Relaxed structures: KScS2

The amount of N in KScS2 was varied, by putting it in place of one S atom in cells of 64, 36 and 16 atoms. In each cell the atoms and the lattice relaxed.

KScS2 (R-3m), relaxed in vdW-DF2 (VASP):
{"group": "R-3m", "cell": {"a": 3.904, "c": 21.997}, "sites": [["K", "3a", 0, 0, 0], ["S", "6c", 0, 0, 0.2313], ["Sc", "3b", 0, 0, 0.5]]}

KScS2 (R-3m), relaxed in r2SCAN+D3(BJ) (our DFT code):
{"group": "R-3m", "cell": {"a": 3.802, "c": 21.612}, "sites": [["K", "3a", 0, 0, 0], ["S", "6c", 0, 0, 0.2315], ["Sc", "3b", 0, 0, 0.5]]}

N substituting for S in KScS2 (R-3m), 3.12% N, relaxed in r2SCAN (our DFT code):
{"group": "R3m", "cell": {"a": 15.235, "c": 21.799}, "sites": [["K", "3a", 0, 0, 0.9999], ["K", "9b", 0.0838, 0.1676, 0.6672], ["K", "9b", 0.1617, 0.0808, 0.3319], ["K", "9b", 0.1667, 0.3335, 0.3339], ["K", "18c", 0.0018, 0.2516, 0.0002], ["N", "3a", 0, 0, 0.2073], ["S", "3a", 0, 0, 0.7691], ["S", "9b", 0.0005, 0.5002, 0.2312], ["S", "9b", 0.0831, 0.1662, 0.436], ["S", "9b", 0.0833, 0.1667, 0.8979], ["S", "9b", 0.1668, 0.0834, 0.5652], ["S", "9b", 0.1672, 0.3345, 0.1024], ["S", "9b", 0.1695, 0.0848, 0.1002], ["S", "18c", 0.0831, 0.4164, 0.4361], ["S", "18c", 0.0864, 0.4192, 0.8985], ["Sc", "3a", 0, 0, 0.5003], ["Sc", "9b", 0.0724, 0.1448, 0.1709], ["Sc", "9b", 0.1674, 0.0837, 0.8339], ["Sc", "9b", 0.1674, 0.3349, 0.8339], ["Sc", "18c", 0.0839, 0.4143, 0.1667]]}

N substituting for S in KScS2 (R-3m), 3.12% N, relaxed in PBEsol (our DFT code):
{"group": "R3m", "cell": {"a": 15.055, "c": 21.597}, "sites": [["K", "3a", 0, 0, 0.5001], ["K", "9b", 0.0838, 0.1676, 0.1671], ["K", "9b", 0.1625, 0.0812, 0.832], ["K", "9b", 0.1668, 0.3337, 0.8338], ["K", "18c", 0.0016, 0.2514, 0.5003], ["N", "3a", 0, 0, 0.7078], ["S", "3a", 0, 0, 0.2689], ["S", "9b", 0.0001, 0.5, 0.2691], ["S", "9b", 0.0006, 0.5003, 0.7313], ["S", "9b", 0.0832, 0.1664, 0.9355], ["S", "9b", 0.0833, 0.1666, 0.3981], ["S", "9b", 0.1666, 0.0833, 0.0653], ["S", "9b", 0.1696, 0.0848, 0.6001], ["S", "18c", 0, 0.2502, 0.2692], ["S", "18c", 0.0859, 0.4189, 0.3988], ["Sc", "3a", 0, 0, 0], ["Sc", "9b", 0.0728, 0.1456, 0.6711], ["Sc", "9b", 0.1673, 0.0837, 0.3339], ["Sc", "9b", 0.1674, 0.3348, 0.334], ["Sc", "18c", 0.0839, 0.4143, 0.6666]]}

N substituting for S in KScS2 (R-3m), 3.12% N, relaxed in vdW-DF2 (VASP):
{"group": "R3m", "cell": {"a": 15.55, "c": 22.024}, "sites": [["K", "3a", 0, 0, 0.4998], ["K", "9b", 0.0838, 0.1676, 0.1672], ["K", "9b", 0.1615, 0.0808, 0.8318], ["K", "9b", 0.1667, 0.3334, 0.8339], ["K", "18c", 0.0017, 0.2515, 0.5002], ["N", "3a", 0, 0, 0.7085], ["S", "3a", 0, 0, 0.2689], ["S", "9b", 0.0004, 0.5002, 0.7315], ["S", "9b", 0.083, 0.1661, 0.9356], ["S", "9b", 0.0834, 0.1668, 0.3981], ["S", "9b", 0.1669, 0.0834, 0.0655], ["S", "9b", 0.168, 0.3359, 0.6017], ["S", "9b", 0.169, 0.0845, 0.6002], ["S", "18c", 0.083, 0.4163, 0.9359], ["S", "18c", 0.0865, 0.4194, 0.3987], ["Sc", "3a", 0, 0, 0.0003], ["Sc", "9b", 0.0721, 0.1442, 0.6715], ["Sc", "9b", 0.1675, 0.335, 0.334], ["Sc", "9b", 0.1675, 0.0838, 0.334], ["Sc", "18c", 0.0841, 0.4142, 0.6665]]}

N substituting for S in KScS2 (R-3m), 3.12% N, relaxed in r2SCAN+D3(BJ) (our DFT code):
{"group": "R3m", "cell": {"a": 15.133, "c": 21.642}, "sites": [["K", "3a", 0, 0, 0.0001], ["K", "9b", 0.0838, 0.1676, 0.6672], ["K", "9b", 0.1605, 0.0803, 0.3315], ["K", "9b", 0.1668, 0.3336, 0.3339], ["K", "18c", 0.0017, 0.2516, 0.0002], ["N", "3a", 0, 0, 0.2083], ["S", "3a", 0, 0, 0.7686], ["S", "9b", 0.0005, 0.5003, 0.2316], ["S", "9b", 0.0832, 0.1663, 0.4354], ["S", "9b", 0.0833, 0.1667, 0.8984], ["S", "9b", 0.1668, 0.0834, 0.5656], ["S", "9b", 0.167, 0.3341, 0.1019], ["S", "9b", 0.1695, 0.0847, 0.0999], ["S", "18c", 0.0831, 0.4165, 0.4356], ["S", "18c", 0.0862, 0.4191, 0.899], ["Sc", "3a", 0, 0, 0.5003], ["Sc", "9b", 0.0727, 0.1454, 0.1711], ["Sc", "9b", 0.1673, 0.0837, 0.8339], ["Sc", "9b", 0.1674, 0.3348, 0.8339], ["Sc", "18c", 0.0839, 0.4143, 0.1667]]}

N substituting for S in KScS2 (R-3m), 3.12% N, relaxed in HSE06 (VASP):
{"group": "R3m", "cell": {"a": 15.225, "c": 21.833}, "sites": [["K", "3a", 0, 0, 0], ["K", "9b", 0.0838, 0.1676, 0.6672], ["K", "9b", 0.1626, 0.0813, 0.3321], ["K", "9b", 0.1667, 0.3333, 0.3338], ["K", "18c", 0.0018, 0.2515, 0.0003], ["N", "3a", 0, 0, 0.207], ["S", "3a", 0, 0, 0.7693], ["S", "9b", 0.0005, 0.5003, 0.2309], ["S", "9b", 0.0831, 0.1662, 0.4362], ["S", "9b", 0.0833, 0.1666, 0.8976], ["S", "9b", 0.1668, 0.0834, 0.5649], ["S", "9b", 0.167, 0.334, 0.1028], ["S", "9b", 0.1697, 0.0849, 0.1004], ["S", "18c", 0.0831, 0.4164, 0.4363], ["S", "18c", 0.0863, 0.4191, 0.8983], ["Sc", "3a", 0, 0, 0.5002], ["Sc", "9b", 0.0723, 0.1446, 0.1709], ["Sc", "9b", 0.1673, 0.0837, 0.8339], ["Sc", "9b", 0.1674, 0.3348, 0.8339], ["Sc", "18c", 0.0839, 0.4143, 0.1667]]}

N substituting for S in KScS2 (R-3m), 5.56% N, relaxed in r2SCAN (our DFT code):
36
Lattice="5.6961 1.0899 7.2661 5.6961 -1.0899 -7.2661 0 8.7629 -7.2727" pbc="T T T"
S 5.692 5.486 -12.287
Sc 7.595 6.592 -10.878
S 5.717 7.7 -9.476
K 5.704 5.493 -7.263
K 9.485 5.493 -7.263
K 5.681 -1.087 -7.243
K 1.899 5.482 -7.248
S 7.595 -0.034 -5.072
S 5.652 3.297 -5.094
S 9.538 3.297 -5.094
S 3.793 0.007 -5.015
S 1.899 3.277 -5.032
S 3.802 6.576 -5.021
S 7.595 6.586 -5.024
Sc 3.812 4.374 -3.619
Sc 11.378 4.374 -3.619
Sc 5.709 7.674 -3.634
Sc 9.481 7.674 -3.634
Sc 5.937 1.237 -3.534
Sc 9.252 1.237 -3.534
Sc 7.595 4.104 -3.546
N 7.595 2.199 -2.743
S 3.831 2.198 -2.209
S 5.71 5.44 -2.211
S 9.479 5.44 -2.211
S 1.899 5.473 -2.226
S 3.776 8.79 -2.21
S 7.595 8.76 -2.196
K 3.813 0.003 0.023
K 7.595 0.054 -0.011
K 5.768 3.229 -0.041
K 9.422 3.229 -0.041
K 1.899 3.284 -0.008
S 5.701 1.096 2.251
Sc 7.595 2.173 3.639
S 5.662 3.288 5.057

N substituting for S in KScS2 (R-3m), 5.56% N, relaxed in PBEsol (our DFT code):
36
Lattice="5.6297 1.0763 7.1991 5.6297 -1.0763 -7.1991 0 8.6585 -7.2064" pbc="T T T"
S 5.627 5.421 -12.181
Sc 7.506 6.514 -10.777
S 5.646 7.607 -9.384
K 5.617 -1.073 -7.177
K 1.877 5.418 -7.184
K 5.637 5.426 -7.196
K 9.376 5.426 -7.196
S 5.585 3.258 -5.051
S 9.428 3.258 -5.051
S 3.76 0.013 -4.972
S 7.506 -0.035 -5.029
S 1.877 3.239 -4.996
S 3.756 6.498 -4.982
S 7.506 6.494 -4.979
Sc 3.768 4.321 -3.586
Sc 11.245 4.322 -3.586
Sc 5.642 7.583 -3.602
Sc 9.371 7.583 -3.602
Sc 5.861 1.218 -3.499
Sc 9.152 1.218 -3.499
Sc 7.506 4.066 -3.514
N 7.506 2.174 -2.709
S 3.781 2.169 -2.185
S 1.877 5.407 -2.201
S 5.643 5.381 -2.187
S 9.37 5.381 -2.187
S 3.737 8.683 -2.185
S 7.506 8.657 -2.175
K 3.766 0.003 0.023
K 7.506 0.043 -0.001
K 1.877 3.244 -0.007
K 5.696 3.194 -0.045
K 9.317 3.194 -0.045
S 5.623 1.09 2.227
Sc 7.506 2.148 3.601
S 5.602 3.246 5.014

N substituting for S in KScS2 (R-3m), 5.56% N, relaxed in vdW-DF2 (VASP):
36
Lattice="5.8168 1.116 7.3416 5.8168 -1.116 -7.3416 0 8.9487 -7.3447" pbc="T T T"
S 5.812 5.598 -12.42
Sc 7.756 6.731 -10.989
S 5.839 7.862 -9.57
K 5.802 -1.114 -7.321
K 1.939 5.596 -7.323
K 5.826 5.609 -7.337
K 9.686 5.609 -7.337
S 3.861 -0.001 -5.083
S 7.756 -0.03 -5.128
S 1.939 3.345 -5.088
S 5.78 3.365 -5.144
S 9.732 3.365 -5.144
S 3.883 6.714 -5.079
S 7.756 6.742 -5.091
Sc 3.895 4.466 -3.652
Sc 11.617 4.466 -3.652
Sc 5.833 7.838 -3.68
Sc 9.678 7.838 -3.68
Sc 6.07 1.265 -3.558
Sc 9.441 1.265 -3.558
Sc 7.756 4.18 -3.564
N 7.756 2.242 -2.747
S 3.915 2.244 -2.225
S 1.939 5.59 -2.242
S 5.832 5.554 -2.226
S 9.679 5.554 -2.226
S 7.756 8.944 -2.211
S 3.856 8.978 -2.228
K 3.893 0.002 0.021
K 7.756 0.063 -0.03
K 5.878 3.307 -0.03
K 9.633 3.307 -0.03
K 1.939 3.353 -0.007
S 5.834 1.115 2.259
Sc 7.756 2.216 3.67
S 5.779 3.36 5.117

N substituting for S in KScS2 (R-3m), 5.56% N, relaxed in r2SCAN+D3(BJ) (our DFT code):
36
Lattice="5.6583 1.0803 7.2127 5.6583 -1.0803 -7.2127 0 8.7031 -7.222" pbc="T T T"
S 5.654 5.45 -12.21
Sc 7.544 6.547 -10.8
S 5.678 7.647 -9.397
K 5.643 -1.077 -7.189
K 1.886 5.447 -7.198
K 5.667 5.455 -7.211
K 9.422 5.455 -7.211
S 5.613 3.271 -5.069
S 9.476 3.271 -5.069
S 3.774 0.013 -4.985
S 7.544 -0.034 -5.042
S 1.886 3.255 -5.008
S 3.776 6.53 -4.998
S 7.544 6.538 -5
Sc 1.886 1.079 -3.599
Sc 3.786 4.343 -3.595
Sc 11.302 4.343 -3.595
Sc 5.67 7.621 -3.609
Sc 9.418 7.621 -3.609
Sc 5.891 1.225 -3.504
Sc 9.197 1.225 -3.504
Sc 7.544 4.083 -3.522
N 7.544 2.186 -2.702
S 3.804 2.183 -2.182
S 1.886 5.433 -2.201
S 5.673 5.406 -2.187
S 9.416 5.406 -2.187
S 3.752 8.728 -2.184
S 7.544 8.701 -2.172
K 5.746 3.2 -0.054
K 9.343 3.2 -0.054
K 3.788 0.003 0.024
K 7.544 0.072 -0.017
K 1.886 3.257 -0.006
S 5.656 1.093 2.228
S 5.627 3.263 5.031

N substituting for S in KScS2 (R-3m), 5.56% N, relaxed in HSE06 (our DFT code):
36
Lattice="5.6868 1.0917 7.2798 5.6868 -1.0917 -7.2798 0 8.7561 -7.2834" pbc="T T T"
S 5.682 5.478 -12.302
Sc 7.582 6.583 -10.898
S 5.709 7.693 -9.499
K 5.668 -1.087 -7.257
K 1.896 5.477 -7.261
K 5.697 5.488 -7.274
K 9.468 5.488 -7.274
S 7.582 -0.04 -5.08
S 5.643 3.297 -5.097
S 9.522 3.297 -5.097
S 3.786 0.004 -5.017
S 1.896 3.274 -5.035
S 3.796 6.57 -5.022
S 7.582 6.577 -5.02
Sc 1.896 1.084 -3.632
Sc 7.582 4.096 -3.551
Sc 3.805 4.37 -3.625
Sc 11.359 4.37 -3.625
Sc 5.7 7.668 -3.636
Sc 9.465 7.668 -3.636
Sc 5.933 1.239 -3.541
Sc 9.232 1.239 -3.541
N 7.582 2.196 -2.763
S 3.825 2.197 -2.22
S 5.7 5.438 -2.219
S 9.465 5.438 -2.219
S 1.896 5.47 -2.236
S 3.769 8.785 -2.219
S 7.582 8.758 -2.203
K 3.81 0.004 0.023
K 7.582 0.041 -0.002
K 5.746 3.235 -0.035
K 9.419 3.235 -0.035
K 1.896 3.279 -0.009
S 5.692 1.096 2.263
S 5.653 3.289 5.06

N substituting for S in KScS2 (R-3m), 12.5% N, relaxed in r2SCAN (our DFT code):
{"group": "R3m", "cell": {"a": 7.494, "c": 21.894}, "sites": [["K", "3a", 0, 0, 0.0012], ["K", "9b", 0.0042, 0.5021, 0.9992], ["N", "3a", 0, 0, 0.2084], ["S", "3a", 0, 0, 0.7709], ["S", "9b", 0.001, 0.5005, 0.2334], ["S", "9b", 0.1697, 0.3394, 0.1011], ["Sc", "3a", 0, 0, 0.5021], ["Sc", "9b", 0.1847, 0.3694, 0.8388]]}

N substituting for S in KScS2 (R-3m), 12.5% N, relaxed in PBEsol (our DFT code):
{"group": "R3m", "cell": {"a": 7.408, "c": 21.693}, "sites": [["K", "3a", 0, 0, 0.0013], ["K", "9b", 0.0031, 0.5016, 0.9992], ["N", "3a", 0, 0, 0.2086], ["S", "3a", 0, 0, 0.7713], ["S", "9b", 0.0004, 0.5002, 0.2335], ["S", "9b", 0.1699, 0.3397, 0.1007], ["Sc", "3a", 0, 0, 0.5021], ["Sc", "9b", 0.1841, 0.3683, 0.8388]]}

N substituting for S in KScS2 (R-3m), 12.5% N, relaxed in vdW-DF2 (VASP):
{"group": "R3m", "cell": {"a": 7.658, "c": 22.122}, "sites": [["K", "3a", 0, 0, 0.001], ["K", "9b", 0.0039, 0.5019, 0.9992], ["N", "3a", 0, 0, 0.2091], ["S", "3a", 0, 0, 0.7697], ["S", "9b", 0.0012, 0.5006, 0.2335], ["S", "9b", 0.1694, 0.3389, 0.1009], ["Sc", "3a", 0, 0, 0.5022], ["Sc", "9b", 0.1852, 0.3704, 0.8391]]}

N substituting for S in KScS2 (R-3m), 12.5% N, relaxed in LDA (Quantum ESPRESSO):
{"group": "R3m", "cell": {"a": 7.313, "c": 21.348}, "sites": [["K", "3a", 0, 0, 0.9985], ["K", "9b", 0.1695, 0.339, 0.3346], ["N", "3a", 0, 0, 0.7903], ["S", "3a", 0, 0, 0.2296], ["S", "9b", 0, 0.5, 0.7658], ["S", "9b", 0.0061, 0.5031, 0.2332], ["Sc", "3a", 0, 0, 0.4979], ["Sc", "9b", 0.0338, 0.5169, 0.4944]]}

N substituting for S in KScS2 (R-3m), 12.5% N, relaxed in r2SCAN+D3(BJ) (our DFT code):
{"group": "R3m", "cell": {"a": 7.443, "c": 21.738}, "sites": [["K", "3a", 0, 0, 0.9986], ["K", "9b", 0.1699, 0.3399, 0.3346], ["N", "3a", 0, 0, 0.7906], ["S", "3a", 0, 0, 0.2296], ["S", "9b", 0.0059, 0.503, 0.2326], ["S", "9b", 0.167, 0.334, 0.0995], ["Sc", "3a", 0, 0, 0.4979], ["Sc", "9b", 0.035, 0.5175, 0.4944]]}

N substituting for S in KScS2 (R-3m), 12.5% N, relaxed in HSE06 (our DFT code):
{"group": "R3m", "cell": {"a": 7.487, "c": 21.939}, "sites": [["K", "3a", 0, 0, 0.9989], ["K", "9b", 0.1677, 0.3354, 0.3339], ["N", "3a", 0, 0, 0.7924], ["S", "3a", 0, 0, 0.2283], ["S", "9b", 0.0065, 0.5032, 0.2322], ["S", "9b", 0.1673, 0.3347, 0.1002], ["Sc", "3a", 0, 0, 0.498], ["Sc", "9b", 0.0371, 0.5186, 0.4945]]}
